Relaxed structures: Mg3RhAg2

In Mg3RhAg2, one Mg atom in 12 (13-fold site) was replaced by Mn, In or Au. All runs used one cell of 24 atoms, in which the atoms and the lattice relaxed.

Mg3RhAg2 (P4/mmm), relaxed in r2SCAN:
{"group": "P4/mmm", "cell": {"a": 3.185, "c": 9.982}, "sites": [["Ag", "2h", 0.5, 0.5, 0.1785], ["Mg", "1a", 0, 0, 0], ["Mg", "2g", 0, 0, 0.3545], ["Rh", "1d", 0.5, 0.5, 0.5]]}

Mg3RhAg2 (P4/mmm), relaxed in PBEsol:
{"group": "P4/mmm", "cell": {"a": 3.172, "c": 9.913}, "sites": [["Ag", "2h", 0.5, 0.5, 0.178], ["Mg", "1a", 0, 0, 0], ["Mg", "2g", 0, 0, 0.3533], ["Rh", "1d", 0.5, 0.5, 0.5]]}

Mg3RhAg2 (P4/mmm), relaxed in r2SCAN+rVV10:
{"group": "P4/mmm", "cell": {"a": 3.171, "c": 9.947}, "sites": [["Ag", "2h", 0.5, 0.5, 0.1785], ["Mg", "1a", 0, 0, 0], ["Mg", "2g", 0, 0, 0.354], ["Rh", "1d", 0.5, 0.5, 0.5]]}

Mg3RhAg2 (P4/mmm), relaxed in HSE06:
{"group": "P4/mmm", "cell": {"a": 3.155, "c": 10.377}, "sites": [["Ag", "2h", 0.5, 0.5, 0.1817], ["Mg", "1a", 0, 0, 0], ["Mg", "2g", 0, 0, 0.3598], ["Rh", "1d", 0.5, 0.5, 0.5]]}

Mn substituting for Mg (13-fold site) in Mg3RhAg2 (P4/mmm), 1 in 12, spin-polarized, relaxed in r2SCAN:
{"group": "I4mm", "cell": {"a": 6.313, "c": 20.244}, "sites": [["Ag", "8c", 0.2465, 0.2465, 0.0905], ["Ag", "8c", 0.2493, 0.2493, 0.4105], ["Mg", "2a", 0, 0, 0.3224], ["Mg", "2a", 0, 0, 0.502], ["Mg", "2a", 0, 0, 0.677], ["Mg", "2a", 0, 0, 0.8221], ["Mg", "2a", 0, 0, 0.9998], ["Mg", "4b", 0, 0.5, 0.0004], ["Mg", "4b", 0, 0.5, 0.1769], ["Mg", "4b", 0, 0.5, 0.322], ["Mn", "2a", 0, 0, 0.179], ["Rh", "8c", 0.2478, 0.2478, 0.2488]]}

Mn substituting for Mg (13-fold site) in Mg3RhAg2 (P4/mmm), 1 in 12, spin-polarized, relaxed in PBEsol:
{"group": "I4mm", "cell": {"a": 6.263, "c": 20.17}, "sites": [["Ag", "8c", 0.2438, 0.2438, 0.0909], ["Ag", "8c", 0.2491, 0.2491, 0.4109], ["Mg", "2a", 0, 0, 0.3234], ["Mg", "2a", 0, 0, 0.5032], ["Mg", "2a", 0, 0, 0.6759], ["Mg", "2a", 0, 0, 0.8222], ["Mg", "2a", 0, 0, 0.9996], ["Mg", "4b", 0, 0.5, 0.0007], ["Mg", "4b", 0, 0.5, 0.1758], ["Mg", "4b", 0, 0.5, 0.3223], ["Mn", "2a", 0, 0, 0.1796], ["Rh", "8c", 0.246, 0.246, 0.2479]]}

Mn substituting for Mg (13-fold site) in Mg3RhAg2 (P4/mmm), 1 in 12, spin-polarized, relaxed in r2SCAN+rVV10:
{"group": "I4mm", "cell": {"a": 6.296, "c": 20.078}, "sites": [["Ag", "8c", 0.2465, 0.2465, 0.0903], ["Ag", "8c", 0.2494, 0.2494, 0.4106], ["Mg", "2a", 0, 0, 0.3228], ["Mg", "2a", 0, 0, 0.5019], ["Mg", "2a", 0, 0, 0.6766], ["Mg", "2a", 0, 0, 0.8225], ["Mg", "2a", 0, 0, 0.9999], ["Mg", "4b", 0, 0.5, 0.0004], ["Mg", "4b", 0, 0.5, 0.1765], ["Mg", "4b", 0, 0.5, 0.3224], ["Mn", "2a", 0, 0, 0.1786], ["Rh", "8c", 0.2477, 0.2477, 0.2488]]}

In substituting for Mg (13-fold site) in Mg3RhAg2 (P4/mmm), 1 in 12, relaxed in r2SCAN:
{"group": "I4mm", "cell": {"a": 6.311, "c": 20.56}, "sites": [["Ag", "8c", 0.2461, 0.2461, 0.5887], ["Ag", "8c", 0.2493, 0.2493, 0.9102], ["In", "2a", 0, 0, 0.1761], ["Mg", "2a", 0, 0, 0.3237], ["Mg", "2a", 0, 0, 0.499], ["Mg", "2a", 0, 0, 0.6792], ["Mg", "2a", 0, 0, 0.823], ["Mg", "2a", 0, 0, 0.9997], ["Mg", "4b", 0, 0.5, 0.1783], ["Mg", "4b", 0, 0.5, 0.3226], ["Mg", "4b", 0, 0.5, 0.4993], ["Rh", "8c", 0.2497, 0.2497, 0.7509]]}

In substituting for Mg (13-fold site) in Mg3RhAg2 (P4/mmm), 1 in 12, relaxed in PBEsol:
{"group": "I4mm", "cell": {"a": 6.283, "c": 20.405}, "sites": [["Ag", "8c", 0.2463, 0.2463, 0.5884], ["Ag", "8c", 0.2492, 0.2492, 0.9105], ["In", "2a", 0, 0, 0.1756], ["Mg", "2a", 0, 0, 0.3244], ["Mg", "2a", 0, 0, 0.499], ["Mg", "2a", 0, 0, 0.6784], ["Mg", "2a", 0, 0, 0.8236], ["Mg", "2a", 0, 0, 0.9998], ["Mg", "4b", 0, 0.5, 0.1776], ["Mg", "4b", 0, 0.5, 0.3233], ["Mg", "4b", 0, 0.5, 0.4994], ["Rh", "8c", 0.2499, 0.2499, 0.7508]]}

In substituting for Mg (13-fold site) in Mg3RhAg2 (P4/mmm), 1 in 12, relaxed in r2SCAN+rVV10:
{"group": "I4mm", "cell": {"a": 6.29, "c": 20.432}, "sites": [["Ag", "8c", 0.246, 0.246, 0.5886], ["Ag", "8c", 0.2493, 0.2493, 0.9102], ["In", "2a", 0, 0, 0.1757], ["Mg", "2a", 0, 0, 0.324], ["Mg", "2a", 0, 0, 0.4989], ["Mg", "2a", 0, 0, 0.6789], ["Mg", "2a", 0, 0, 0.8233], ["Mg", "2a", 0, 0, 0.9998], ["Mg", "4b", 0, 0.5, 0.178], ["Mg", "4b", 0, 0.5, 0.3229], ["Mg", "4b", 0, 0.5, 0.4993], ["Rh", "8c", 0.2497, 0.2497, 0.7509]]}

Au substituting for Mg (13-fold site) in Mg3RhAg2 (P4/mmm), 1 in 12, relaxed in r2SCAN:
{"group": "I4mm", "cell": {"a": 6.343, "c": 20.12}, "sites": [["Ag", "8c", 0.2456, 0.2456, 0.5887], ["Ag", "8c", 0.2496, 0.2496, 0.4109], ["Au", "2a", 0, 0, 0.1694], ["Mg", "2a", 0, 0, 0.0017], ["Mg", "2a", 0, 0, 0.3207], ["Mg", "2a", 0, 0, 0.5005], ["Mg", "2a", 0, 0, 0.6795], ["Mg", "2a", 0, 0, 0.8235], ["Mg", "4b", 0, 0.5, 0.1779], ["Mg", "4b", 0, 0.5, 0.3231], ["Mg", "4b", 0, 0.5, 0.4996], ["Rh", "8c", 0.2498, 0.2498, 0.2512]]}

Au substituting for Mg (13-fold site) in Mg3RhAg2 (P4/mmm), 1 in 12, relaxed in PBEsol:
{"group": "I4mm", "cell": {"a": 6.312, "c": 19.981}, "sites": [["Ag", "8c", 0.2454, 0.2454, 0.5886], ["Ag", "8c", 0.2495, 0.2495, 0.9113], ["Au", "2a", 0, 0, 0.1689], ["Mg", "2a", 0, 0, 0.0025], ["Mg", "2a", 0, 0, 0.3221], ["Mg", "2a", 0, 0, 0.5002], ["Mg", "2a", 0, 0, 0.6789], ["Mg", "2a", 0, 0, 0.8237], ["Mg", "4b", 0, 0.5, 0.177], ["Mg", "4b", 0, 0.5, 0.3236], ["Mg", "4b", 0, 0.5, 0.4997], ["Rh", "8c", 0.2488, 0.2488, 0.2509]]}

Au substituting for Mg (13-fold site) in Mg3RhAg2 (P4/mmm), 1 in 12, relaxed in r2SCAN+rVV10:
{"group": "I4mm", "cell": {"a": 6.318, "c": 20.014}, "sites": [["Ag", "8c", 0.2452, 0.2452, 0.5886], ["Ag", "8c", 0.25, 0.25, 0.911], ["Au", "2a", 0, 0, 0.169], ["Mg", "2a", 0, 0, 0.0021], ["Mg", "2a", 0, 0, 0.3213], ["Mg", "2a", 0, 0, 0.5002], ["Mg", "2a", 0, 0, 0.6793], ["Mg", "2a", 0, 0, 0.8237], ["Mg", "4b", 0, 0.5, 0.1775], ["Mg", "4b", 0, 0.5, 0.3234], ["Mg", "4b", 0, 0.5, 0.4996], ["Rh", "8c", 0.2495, 0.2495, 0.2512]]}

Au substituting for Mg (13-fold site) in Mg3RhAg2 (P4/mmm), 1 in 12, relaxed in HSE06:
{"group": "I4mm", "cell": {"a": 6.315, "c": 20.654}, "sites": [["Ag", "8c", 0.2473, 0.2473, 0.5899], ["Ag", "8c", 0.2479, 0.2479, 0.4096], ["Au", "2a", 0, 0, 0.1713], ["Mg", "2a", 0, 0, 0.0003], ["Mg", "2a", 0, 0, 0.3173], ["Mg", "2a", 0, 0, 0.5017], ["Mg", "2a", 0, 0, 0.6814], ["Mg", "2a", 0, 0, 0.8218], ["Mg", "4b", 0, 0.5, 0.1802], ["Mg", "4b", 0, 0.5, 0.321], ["Mg", "4b", 0, 0.5, 0.4996], ["Rh", "8c", 0.2491, 0.2491, 0.7516]]}
